Relaxed structures: Ga6AlInAs7Sb

A uniaxial stress strained Ga6AlInAs7Sb along [001]. Positive strain is tensile. Indices refer to the conventional cell of the ordered crystal (Cm). The atoms and the rest of the lattice relaxed, so that the only stress is the imposed one.

Ga6AlInAs7Sb (Cm), relaxed in r2SCAN (VASP):
{"group": "Cm", "cell": {"a": 13.421, "b": 8.157, "c": 7.059, "beta": 90.02}, "sites": [["Al", "2a", 0.0038, 0.5, 0.6655], ["As", "2a", 0.063, 0.5, 0.3308], ["As", "2a", 0.3073, 0.5, 0.6672], ["As", "2a", 0.3201, 0, 0.69], ["As", "4b", 0.0631, 0.251, 0.8307], ["As", "4b", 0.3157, 0.261, 0.1563], ["Ga", "2a", 0.2512, 0.5, 0.3304], ["Ga", "2a", 0.4919, 0.5, 0.686], ["Ga", "4b", 0.2482, 0.2502, 0.8339], ["Ga", "4b", 0.4989, 0.24, 0.156], ["In", "2a", 0.2595, 0, 0.3384], ["Sb", "2a", 0.0555, 0, 0.3379]]}

Ga6AlInAs7Sb (Cm), -0.5% uniaxial strain along [001], relaxed in r2SCAN (VASP):
{"group": "Cm", "cell": {"a": 13.429, "b": 8.17, "c": 7.023, "beta": 90.03}, "sites": [["Al", "2a", 0.0037, 0.5, 0.6654], ["As", "2a", 0.0631, 0.5, 0.3301], ["As", "2a", 0.3073, 0.5, 0.668], ["As", "2a", 0.3202, 0, 0.691], ["As", "4b", 0.0632, 0.2509, 0.8299], ["As", "4b", 0.3158, 0.2611, 0.157], ["Ga", "2a", 0.2512, 0.5, 0.3306], ["Ga", "2a", 0.4917, 0.5, 0.6859], ["Ga", "4b", 0.2481, 0.2502, 0.8339], ["Ga", "4b", 0.4988, 0.2399, 0.1559], ["In", "2a", 0.2594, 0, 0.3384], ["Sb", "2a", 0.0555, 0, 0.337]]}

Ga6AlInAs7Sb (Cm), -0.5% uniaxial strain along [001], relaxed in PBEsol (GPAW):
{"group": "Cm", "cell": {"a": 13.441, "b": 8.183, "c": 7.031, "beta": 90.03}, "sites": [["Al", "2a", 0.0039, 0.5, 0.665], ["As", "2a", 0.0634, 0.5, 0.3306], ["As", "2a", 0.3072, 0.5, 0.6685], ["As", "2a", 0.3203, 0, 0.6895], ["As", "4b", 0.063, 0.2509, 0.8293], ["As", "4b", 0.3155, 0.2601, 0.1579], ["Ga", "2a", 0.2511, 0.5, 0.3313], ["Ga", "2a", 0.4918, 0.5, 0.6849], ["Ga", "4b", 0.248, 0.2498, 0.8336], ["Ga", "4b", 0.4991, 0.2403, 0.1567], ["In", "2a", 0.2592, 0, 0.3385], ["Sb", "2a", 0.056, 0, 0.3369]]}

Ga6AlInAs7Sb (Cm), -1% uniaxial strain along [001], relaxed in r2SCAN (VASP):
{"group": "Cm", "cell": {"a": 13.438, "b": 8.184, "c": 6.988, "beta": 90.02}, "sites": [["Al", "2a", 0.0036, 0.5, 0.6653], ["As", "2a", 0.0633, 0.5, 0.3296], ["As", "2a", 0.3074, 0.5, 0.669], ["As", "2a", 0.3203, 0, 0.6919], ["As", "4b", 0.0632, 0.2509, 0.829], ["As", "4b", 0.3159, 0.2612, 0.1578], ["Ga", "2a", 0.2512, 0.5, 0.3312], ["Ga", "2a", 0.4917, 0.5, 0.6856], ["Ga", "4b", 0.248, 0.2501, 0.834], ["Ga", "4b", 0.4987, 0.2397, 0.156], ["In", "2a", 0.2593, 0, 0.3383], ["Sb", "2a", 0.0557, 0, 0.3359]]}

Ga6AlInAs7Sb (Cm), -1% uniaxial strain along [001], relaxed in PBEsol (GPAW):
{"group": "Cm", "cell": {"a": 13.45, "b": 8.198, "c": 6.996, "beta": 90.04}, "sites": [["Al", "2a", 0.0039, 0.5, 0.6648], ["As", "2a", 0.0636, 0.5, 0.3298], ["As", "2a", 0.3072, 0.5, 0.6695], ["As", "2a", 0.3204, 0, 0.6907], ["As", "4b", 0.063, 0.2508, 0.8282], ["As", "4b", 0.3156, 0.2601, 0.1588], ["Ga", "2a", 0.2511, 0.5, 0.3316], ["Ga", "2a", 0.4916, 0.5, 0.6846], ["Ga", "4b", 0.2478, 0.2497, 0.8337], ["Ga", "4b", 0.499, 0.2402, 0.1564], ["In", "2a", 0.2591, 0, 0.3387], ["Sb", "2a", 0.0561, 0, 0.3359]]}

Ga6AlInAs7Sb (Cm), -1.5% uniaxial strain along [001], relaxed in r2SCAN (VASP):
{"group": "Cm", "cell": {"a": 13.445, "b": 8.198, "c": 6.953, "beta": 90.02}, "sites": [["Al", "2a", 0.0036, 0.5, 0.665], ["As", "2a", 0.0635, 0.5, 0.3287], ["As", "2a", 0.3074, 0.5, 0.6699], ["As", "2a", 0.3205, 0, 0.6931], ["As", "4b", 0.0632, 0.2508, 0.8279], ["As", "4b", 0.316, 0.2611, 0.1588], ["Ga", "2a", 0.2513, 0.5, 0.3314], ["Ga", "2a", 0.4915, 0.5, 0.6854], ["Ga", "4b", 0.2479, 0.25, 0.8342], ["Ga", "4b", 0.4987, 0.2396, 0.1557], ["In", "2a", 0.2592, 0, 0.3386], ["Sb", "2a", 0.0557, 0, 0.3348]]}

Ga6AlInAs7Sb (Cm), -1.5% uniaxial strain along [001], relaxed in PBEsol (GPAW):
{"group": "Cm", "cell": {"a": 13.459, "b": 8.213, "c": 6.961, "beta": 90.04}, "sites": [["Al", "2a", 0.0038, 0.5, 0.6646], ["As", "2a", 0.0637, 0.5, 0.329], ["As", "2a", 0.3072, 0.5, 0.6705], ["As", "2a", 0.3205, 0, 0.692], ["As", "4b", 0.0631, 0.2507, 0.8271], ["As", "4b", 0.3157, 0.2601, 0.1598], ["Ga", "2a", 0.2511, 0.5, 0.3318], ["Ga", "2a", 0.4914, 0.5, 0.6844], ["Ga", "4b", 0.2477, 0.2497, 0.8339], ["Ga", "4b", 0.499, 0.2401, 0.1562], ["In", "2a", 0.2591, 0, 0.339], ["Sb", "2a", 0.0562, 0, 0.3347]]}

Ga6AlInAs7Sb (Cm), -1.5% uniaxial strain along [001], other dimensions held, relaxed in r2SCAN (VASP):
{"group": "Cm", "cell": {"a": 13.421, "b": 8.157, "c": 6.953, "beta": 90.02}, "sites": [["Al", "2a", 0.0036, 0.5, 0.6649], ["As", "2a", 0.0635, 0.5, 0.3291], ["As", "2a", 0.3073, 0.5, 0.6693], ["As", "2a", 0.3206, 0, 0.6926], ["As", "4b", 0.0633, 0.2507, 0.8284], ["As", "4b", 0.316, 0.2612, 0.1581], ["Ga", "2a", 0.2511, 0.5, 0.3313], ["Ga", "2a", 0.4914, 0.5, 0.6857], ["Ga", "4b", 0.2478, 0.25, 0.8341], ["Ga", "4b", 0.4987, 0.2396, 0.1557], ["In", "2a", 0.2591, 0, 0.3387], ["Sb", "2a", 0.0557, 0, 0.3356]]}

Ga6AlInAs7Sb (Cm), -1.5% uniaxial strain along [001], other dimensions held, relaxed in PBEsol (GPAW):
{"group": "Cm", "cell": {"a": 13.432, "b": 8.169, "c": 6.961, "beta": 90.03}, "sites": [["Al", "2a", 0.0039, 0.5, 0.6645], ["As", "2a", 0.0638, 0.5, 0.3295], ["As", "2a", 0.3071, 0.5, 0.6698], ["As", "2a", 0.3207, 0, 0.6914], ["As", "4b", 0.0631, 0.2507, 0.8277], ["As", "4b", 0.3158, 0.2602, 0.1591], ["Ga", "2a", 0.2511, 0.5, 0.3317], ["Ga", "2a", 0.4913, 0.5, 0.6847], ["Ga", "4b", 0.2477, 0.2496, 0.8338], ["Ga", "4b", 0.499, 0.2401, 0.1562], ["In", "2a", 0.259, 0, 0.3391], ["Sb", "2a", 0.0561, 0, 0.3356]]}
